Relaxed structures: GaB3N2P2

In GaB3N2P2, every P atom was replaced by As or Sb. Each began in the structure of GaB3N2P2, and the atoms and the lattice relaxed within its symmetry.

GaB3N2As2 (R3m), unstable to distortion according to a learned potential, relaxed in rev-vdW-DF2 (VASP):
{"group": "R3m", "cell": {"a": 3.196, "c": 31.063}, "sites": [["As", "3a", 0, 0, 0.0646], ["As", "3a", 0, 0, 0.8218], ["B", "3a", 0, 0, 0.2482], ["B", "3a", 0, 0, 0.5141], ["B", "3a", 0, 0, 0.7555], ["Ga", "3a", 0, 0, 0.9855], ["N", "3a", 0, 0, 0.2962], ["N", "3a", 0, 0, 0.5641]]}

GaB3N2As2 (R3m), held on the lattice of GaB3N2P2, relaxed in rev-vdW-DF2 (VASP):
{"group": "R3m", "cell": {"a": 3.078, "c": 30.231}, "sites": [["As", "3a", 0, 0, 0.0639], ["As", "3a", 0, 0, 0.8212], ["B", "3a", 0, 0, 0.2478], ["B", "3a", 0, 0, 0.5142], ["B", "3a", 0, 0, 0.7556], ["Ga", "3a", 0, 0, 0.9861], ["N", "3a", 0, 0, 0.2965], ["N", "3a", 0, 0, 0.5647]]}
